Relaxed structures: FeCo2Ni

Films of FeCo2Ni with (100) faces were cut to different thicknesses. Each has the bulk's composition, and bare surfaces. The in-plane lattice was held at the bulk's, and all atoms relaxed.

The (100) surface of FeCo2Ni (I-4m2), 3.5 Å film, spin-polarized, relaxed in PBEsol (VASP):
8
Lattice="6.9388 0 0 0 3.4894 0 0 0 14.7458" pbc="T T F"
Fe 6.923 1.745 6.408
Ni 1.842 0 6.5
Co 5.084 0 6.632
Co 3.498 1.745 6.723
Co 0.029 0 8.023
Co 1.614 1.745 8.113
Ni 5.311 1.745 8.245
Fe 3.453 0 8.338

The (100) surface of FeCo2Ni (I-4m2), 5.2 Å film, spin-polarized, relaxed in PBEsol (VASP):
12
Lattice="6.9388 0 0 0 3.4894 0 0 0 16.4917" pbc="T T F"
Co 5.171 0 6.53
Co 3.478 1.745 6.54
Fe 6.935 1.745 6.536
Ni 1.755 0 6.565
Fe 3.504 0 8.246
Co 6.919 0 8.246
Co 1.735 1.745 8.246
Ni 5.207 1.745 8.246
Ni 1.755 0 9.927
Co 5.171 0 9.962
Co 3.478 1.745 9.951
Fe 6.935 1.745 9.956

The (100) surface of FeCo2Ni (I-4m2), 7.0 Å film, spin-polarized, relaxed in PBEsol (VASP):
16
Lattice="6.9388 0 0 0 3.4894 0 0 0 18.2375" pbc="T T F"
Ni 1.786 0 6.538
Fe 6.926 1.745 6.523
Co 5.136 0 6.559
Co 3.496 1.745 6.559
Co 6.931 0 8.171
Co 1.746 1.745 8.21
Fe 3.477 0 8.277
Ni 5.197 1.745 8.268
Ni 1.727 0 9.969
Co 5.215 0 10.028
Fe 0.007 1.745 9.961
Co 3.462 1.745 10.066
Co 0.027 0 11.679
Fe 3.457 0 11.714
Co 1.666 1.745 11.678
Ni 5.255 1.745 11.7
